Relaxed structures: Hg3Zn3Se4Te2

In Hg3Zn3Se4Te2, every Hg atom was replaced by Be or Sn. Each began in the structure of Hg3Zn3Se4Te2, and the atoms and the lattice relaxed within its symmetry.

Hg3Zn3Se4Te2 (P3m1), relaxed in PBEsol (VASP):
{"group": "P3m1", "cell": {"a": 4.256, "c": 20.966}, "sites": [["Hg", "1a", 0, 0, 0.4953], ["Hg", "1b", "1/3", "2/3", 0.1587], ["Hg", "1c", "2/3", "1/3", 0.8385], ["Se", "1a", 0, 0, 0.8849], ["Se", "1b", "1/3", "2/3", 0.0326], ["Se", "1c", "2/3", "1/3", 0.2057], ["Se", "1c", "2/3", "1/3", 0.7121], ["Te", "1a", 0, 0, 0.3639], ["Te", "1b", "1/3", "2/3", 0.5552], ["Zn", "1a", 0, 0, 0.0012], ["Zn", "1b", "1/3", "2/3", 0.6806], ["Zn", "1c", "2/3", "1/3", 0.3214]]}

Hg3Zn3Se4Te2 (P3m1), relaxed in LDA (SIESTA):
{"group": "P3m1", "cell": {"a": 4.241, "c": 20.788}, "sites": [["Hg", "1a", 0, 0, 0.4962], ["Hg", "1b", "1/3", "2/3", 0.1582], ["Hg", "1c", "2/3", "1/3", 0.8393], ["Se", "1a", 0, 0, 0.8844], ["Se", "1b", "1/3", "2/3", 0.0317], ["Se", "1c", "2/3", "1/3", 0.2037], ["Se", "1c", "2/3", "1/3", 0.7127], ["Te", "1a", 0, 0, 0.364], ["Te", "1b", "1/3", "2/3", 0.5557], ["Zn", "1a", 0, 0, 0.0016], ["Zn", "1b", "1/3", "2/3", 0.6823], ["Zn", "1c", "2/3", "1/3", 0.3202]]}

Be3Zn3Se4Te2 (P3m1), relaxed in r2SCAN (VASP):
{"group": "P3m1", "cell": {"a": 3.95, "c": 19.374}, "sites": [["Be", "1a", 0, 0, 0.5013], ["Be", "1b", "1/3", "2/3", 0.1586], ["Be", "1c", "2/3", "1/3", 0.8393], ["Se", "1a", 0, 0, 0.873], ["Se", "1b", "1/3", "2/3", 0.044], ["Se", "1c", "2/3", "1/3", 0.1923], ["Se", "1c", "2/3", "1/3", 0.7247], ["Te", "1a", 0, 0, 0.3758], ["Te", "1b", "1/3", "2/3", 0.5443], ["Zn", "1a", 0, 0, 0.9992], ["Zn", "1b", "1/3", "2/3", 0.6798], ["Zn", "1c", "2/3", "1/3", 0.3177]]}

Sn3Zn3Se4Te2 (P3m1), unstable to distortion according to a learned potential, relaxed in r2SCAN (VASP):
{"group": "P3m1", "cell": {"a": 4.094, "c": 26.558}, "sites": [["Se", "1a", 0, 0, 0.8977], ["Se", "1b", "1/3", "2/3", 0.0204], ["Se", "1c", "2/3", "1/3", 0.2179], ["Se", "1c", "2/3", "1/3", 0.6973], ["Sn", "1a", 0, 0, 0.5018], ["Sn", "1b", "1/3", "2/3", 0.162], ["Sn", "1c", "2/3", "1/3", 0.8421], ["Te", "1a", 0, 0, 0.3516], ["Te", "1b", "1/3", "2/3", 0.5666], ["Zn", "1a", 0, 0, 0.9993], ["Zn", "1b", "1/3", "2/3", 0.6767], ["Zn", "1c", "2/3", "1/3", 0.3166]]}

Sn3Zn3Se4Te2 (P3m1), unstable to distortion according to a learned potential, relaxed in LDA (SIESTA):
{"group": "P3m1", "cell": {"a": 4.072, "c": 25.09}, "sites": [["Se", "1a", 0, 0, 0.8967], ["Se", "1b", "1/3", "2/3", 0.0246], ["Se", "1c", "2/3", "1/3", 0.2171], ["Se", "1c", "2/3", "1/3", 0.7028], ["Sn", "1a", 0, 0, 0.4981], ["Sn", "1b", "1/3", "2/3", 0.1566], ["Sn", "1c", "2/3", "1/3", 0.8366], ["Te", "1a", 0, 0, 0.3574], ["Te", "1b", "1/3", "2/3", 0.5675], ["Zn", "1a", 0, 0, 0.9984], ["Zn", "1b", "1/3", "2/3", 0.6771], ["Zn", "1c", "2/3", "1/3", 0.3171]]}

Sn3Zn3Se4Te2 (P3m1), held on the lattice of Hg3Zn3Se4Te2, relaxed in PBEsol (VASP):
{"group": "P3m1", "cell": {"a": 4.255, "c": 20.971}, "sites": [["Se", "1a", 0, 0, 0.8836], ["Se", "1b", "1/3", "2/3", 0.0163], ["Se", "1c", "2/3", "1/3", 0.2123], ["Se", "1c", "2/3", "1/3", 0.6817], ["Sn", "1a", 0, 0, 0.5038], ["Sn", "1b", "1/3", "2/3", 0.1528], ["Sn", "1c", "2/3", "1/3", 0.8225], ["Te", "1a", 0, 0, 0.3596], ["Te", "1b", "1/3", "2/3", 0.5774], ["Zn", "1a", 0, 0, 0.9972], ["Zn", "1b", "1/3", "2/3", 0.7166], ["Zn", "1c", "2/3", "1/3", 0.3262]]}

Sn3Zn3Se4Te2 (P3m1), held on the lattice of Hg3Zn3Se4Te2, relaxed in r2SCAN (VASP):
{"group": "P3m1", "cell": {"a": 4.281, "c": 21.147}, "sites": [["Se", "1a", 0, 0, 0.892], ["Se", "1b", "1/3", "2/3", 0.0162], ["Se", "1c", "2/3", "1/3", 0.2099], ["Se", "1c", "2/3", "1/3", 0.6971], ["Sn", "1a", 0, 0, 0.4982], ["Sn", "1b", "1/3", "2/3", 0.1542], ["Sn", "1c", "2/3", "1/3", 0.8357], ["Te", "1a", 0, 0, 0.3521], ["Te", "1b", "1/3", "2/3", 0.5709], ["Zn", "1a", 0, 0, 0.0059], ["Zn", "1b", "1/3", "2/3", 0.6948], ["Zn", "1c", "2/3", "1/3", 0.3231]]}
